Computed properties of ScSbTe3 (C2/m)

This crystal was derived from BiSbTe3 (C2/m; itself made from Sb2Te3 by substitution) by replacing Bi by Sc.

The DFT code relaxed the cell in PBE+D3(BJ), with the DFT code's soft PAW datasets, plane waves to 420 eV, Gaussian smearing of 0.1 eV.

Computing times, on virtual CPUs of a shared Intel Xeon (Granite Rapids) server
Method | k-points | One run
PBE+D3(BJ) | 7×7×3 | 2.7 min on 1 CPU
r2SCAN+D3(BJ)-ATM | 7×7×3 | 4 min on 1 CPU
One run is the wall time to compute the 10-atom cell from scratch, at fixed geometry with those k-points, plus any analysis of its bands, orbitals and charges, which differs between methods.

Spin-orbit coupling is left out of the properties listed below, though the crystal holds Te.

The crystal is monoclinic (C2/m). Its primitive cell in fractional coordinates:
a, b, c = 7.318, 7.318, 10.179 Å; α, β, γ = 94.65°, 94.65°, 32°
Sb 0.021 0.021 0.8132
Sb 0.979 0.979 0.1868
Te 0.1874 0.1874 0.6673
Te 0.8126 0.8126 0.3327
Te 0.5838 0.5838 0.3663
Te 0.4162 0.4162 0.6337
Te 0.3546 0.3546 0.0212
Te 0.6454 0.6454 0.9788
Sc 0.8075 0.8075 0.8061
Sc 0.1925 0.1925 0.1939

Property | PBE+D3(BJ)
Band gap (eV) | 0.10
Formation energy (eV/atom) | −0.596
Volume per atom (Å³) | 28.78